Relaxed structures: CdPb4S4Se

A uniaxial stress strained CdPb4S4Se along [11-20]. Positive strain is tensile. The atoms and the rest of the lattice relaxed, so that the only stress is the imposed one.

CdPb4S4Se (R3m), relaxed in r2SCAN (VASP):
{"group": "R3m", "cell": {"a": 4.181, "c": 51.232}, "sites": [["Cd", "3a", 0, 0, 0.398], ["Pb", "3a", 0, 0, 0.0023], ["Pb", "3a", 0, 0, 0.1996], ["Pb", "3a", 0, 0, 0.601], ["Pb", "3a", 0, 0, 0.7985], ["S", "3a", 0, 0, 0.302], ["S", "3a", 0, 0, 0.4993], ["S", "3a", 0, 0, 0.7037], ["S", "3a", 0, 0, 0.9006], ["Se", "3a", 0, 0, 0.0951]]}

CdPb4S4Se (R3m), +0.75% uniaxial strain along [11-20], relaxed in r2SCAN (VASP):
{"group": "Cm", "cell": {"a": 7.224, "b": 4.212, "c": 17.206, "beta": 98.13}, "sites": [["Cd", "2a", 0.1014, 0.5, 0.806], ["Pb", "2a", 0.2012, 0, 0.6045], ["Pb", "2a", 0.3002, 0.5, 0.401], ["Pb", "2a", 0.3992, 0, 0.197], ["Pb", "2a", 0.4979, 0.5, 0.9931], ["S", "2a", 0.0995, 0, 0.2982], ["S", "2a", 0.1994, 0.5, 0.0942], ["S", "2a", 0.299, 0, 0.8891], ["S", "2a", 0.4996, 0, 0.5021], ["Se", "2a", 0.4025, 0.5, 0.7147]]}

CdPb4S4Se (R3m), +0.75% uniaxial strain along [11-20], relaxed in PBEsol (VASP):
{"group": "Cm", "cell": {"a": 7.149, "b": 4.168, "c": 16.965, "beta": 98.21}, "sites": [["Cd", "2a", 0.1016, 0.5, 0.8063], ["Pb", "2a", 0.201, 0, 0.6044], ["Pb", "2a", 0.3001, 0.5, 0.4009], ["Pb", "2a", 0.3992, 0, 0.1968], ["Pb", "2a", 0.4981, 0.5, 0.9929], ["S", "2a", 0.0995, 0, 0.2982], ["S", "2a", 0.199, 0.5, 0.0941], ["S", "2a", 0.2981, 0, 0.8888], ["S", "2a", 0.5, 0, 0.5022], ["Se", "2a", 0.4033, 0.5, 0.7153]]}

CdPb4S4Se (R3m), +1.5% uniaxial strain along [11-20], relaxed in r2SCAN (VASP):
{"group": "Cm", "cell": {"a": 7.206, "b": 4.243, "c": 17.165, "beta": 98.19}, "sites": [["Cd", "2a", 0.3993, 0, 0.1941], ["Pb", "2a", 0.0019, 0, 0.007], ["Pb", "2a", 0.1006, 0.5, 0.8031], ["Pb", "2a", 0.2001, 0, 0.5991], ["Pb", "2a", 0.2992, 0.5, 0.3956], ["S", "2a", 0.0016, 0.5, 0.4978], ["S", "2a", 0.198, 0.5, 0.1107], ["S", "2a", 0.2991, 0, 0.9057], ["S", "2a", 0.4003, 0.5, 0.7017], ["Se", "2a", 0.1001, 0, 0.2852]]}

CdPb4S4Se (R3m), +1.5% uniaxial strain along [11-20], relaxed in PBEsol (VASP):
{"group": "Cm", "cell": {"a": 7.133, "b": 4.199, "c": 16.921, "beta": 98.33}, "sites": [["Cd", "2a", 0.1011, 0.5, 0.8062], ["Pb", "2a", 0.2006, 0, 0.6043], ["Pb", "2a", 0.2999, 0.5, 0.4009], ["Pb", "2a", 0.3994, 0, 0.1967], ["Pb", "2a", 0.4985, 0.5, 0.9929], ["S", "2a", 0.0996, 0, 0.2983], ["S", "2a", 0.2, 0.5, 0.0942], ["S", "2a", 0.3001, 0, 0.8889], ["S", "2a", 0.4991, 0, 0.5023], ["Se", "2a", 0.4015, 0.5, 0.7154]]}

CdPb4S4Se (R3m), +2.25% uniaxial strain along [11-20], relaxed in r2SCAN (VASP):
{"group": "Cm", "cell": {"a": 7.19, "b": 4.275, "c": 17.124, "beta": 98.23}, "sites": [["Cd", "2a", 0.0999, 0.5, 0.8056], ["Pb", "2a", 0.2003, 0, 0.6043], ["Pb", "2a", 0.2997, 0.5, 0.4008], ["Pb", "2a", 0.3997, 0, 0.1968], ["Pb", "2a", 0.4983, 0.5, 0.9929], ["S", "2a", 0.0999, 0, 0.2984], ["S", "2a", 0.2026, 0.5, 0.0945], ["S", "2a", 0.3051, 0, 0.8896], ["S", "2a", 0.4972, 0, 0.5023], ["Se", "2a", 0.3972, 0.5, 0.7148]]}

CdPb4S4Se (R3m), +2.25% uniaxial strain along [11-20], relaxed in PBEsol (VASP):
{"group": "Cm", "cell": {"a": 7.118, "b": 4.23, "c": 16.877, "beta": 98.44}, "sites": [["Cd", "2a", 0.3994, 0, 0.194], ["Pb", "2a", 0.001, 0, 0.0072], ["Pb", "2a", 0.1003, 0.5, 0.8034], ["Pb", "2a", 0.2003, 0, 0.5992], ["Pb", "2a", 0.2999, 0.5, 0.3957], ["S", "2a", 0.0017, 0.5, 0.4976], ["S", "2a", 0.1978, 0.5, 0.1109], ["S", "2a", 0.2989, 0, 0.9057], ["S", "2a", 0.4003, 0.5, 0.7016], ["Se", "2a", 0.1004, 0, 0.2846]]}

CdPb4S4Se (R3m), +2.25% uniaxial strain along [11-20], other dimensions held, relaxed in r2SCAN (VASP):
{"group": "Cm", "cell": {"a": 7.241, "b": 4.275, "c": 17.246, "beta": 98.05}, "sites": [["Cd", "2a", 0.4001, 0, 0.1945], ["Pb", "2a", 0.0025, 0, 0.007], ["Pb", "2a", 0.1007, 0.5, 0.8032], ["Pb", "2a", 0.2002, 0, 0.5992], ["Pb", "2a", 0.2992, 0.5, 0.3958], ["S", "2a", 0.0026, 0.5, 0.4977], ["S", "2a", 0.1947, 0.5, 0.1104], ["S", "2a", 0.2973, 0, 0.9054], ["S", "2a", 0.4, 0.5, 0.7015], ["Se", "2a", 0.1026, 0, 0.2852]]}

CdPb4S4Se (R3m), +2.25% uniaxial strain along [11-20], other dimensions held, relaxed in PBEsol (VASP):
{"group": "Cm", "cell": {"a": 7.165, "b": 4.23, "c": 17.009, "beta": 98.07}, "sites": [["Cd", "2a", 0.3995, 0, 0.194], ["Pb", "2a", 0.0015, 0, 0.0071], ["Pb", "2a", 0.1004, 0.5, 0.8033], ["Pb", "2a", 0.2002, 0, 0.5992], ["Pb", "2a", 0.2996, 0.5, 0.3957], ["S", "2a", 0.002, 0.5, 0.4977], ["S", "2a", 0.1969, 0.5, 0.1109], ["S", "2a", 0.2985, 0, 0.9057], ["S", "2a", 0.4003, 0.5, 0.7017], ["Se", "2a", 0.101, 0, 0.2847]]}
